Ta3C2N (R32)

This crystal was built from WN (P-6m2) by replacing W by Ta, then replacing 66.7% of the N by C in an ordered pattern.

How was it computed?
We optimised the atoms and lattice with plane-wave r2SCAN in our DFT code, keeping the symmetry. For comparison we relaxed it with PBEsol (VASP), the machine-learned potential MACE-MPA-0 and LAK (VASP).

Computing times, on virtual CPUs of a shared Intel Xeon (Granite Rapids) server
Method | k-points | One run
r2SCAN (our DFT code) | 9×9×9 | 68 s on 1 CPU
r2SCAN (VASP) | 9×9×9 | not given
PBEsol (VASP) | 9×9×9 | not given
LAK (VASP) | 9×9×9 | not given
MACE-MPA-0 | n/a | under 1 s on 1 CPU
One run is the wall time to compute the 6-atom cell from scratch, at fixed geometry with those k-points, plus any analysis of its bands, orbitals and charges, which differs between methods.

The formation energy's elemental references include diamond-cubic C. The density of states is a broadened average over interpolated bands, and can be 20% or more from the value at the Fermi level itself.

Where are the atoms?
Trigonal, R32 (No. 155, hexagonal axes), with a = 5.209 Å, c = 8.594 Å
C 6c (0, 0, 0.166)
N 3b (0, 0, 1/2)
Ta 9d (0, 0.3338, 0)

What does the calculation predict?
Property | r2SCAN | PBEsol | MACE-MPA-0 | LAK
Formation energy (eV/atom) | −0.662 | −0.641 | −0.501 | −0.575
Volume per atom (Å³) | 11.22 | 11.08 | 11.43 | 11.52
Bulk modulus (GPa) | n/a | 327 | 313 | n/a
Density of states within 0.4 eV of E_F (states/eV per atom) | 0.60 | 0.61 | n/a | 0.63
Shear modulus (GPa) | n/a | 194 | 98 | n/a
Debye temperature from elasticity (K) | n/a | 542 | 393 | n/a

It has no band gap in r2SCAN, and the states at the Fermi level are mainly Ta d.

What is known of its stability?
At 0 K, r2SCAN finds no imaginary vibration at the zone centre. Its r2SCAN energy of mixing from TaN and TaC in the P-6m2 structure is −19 meV/atom.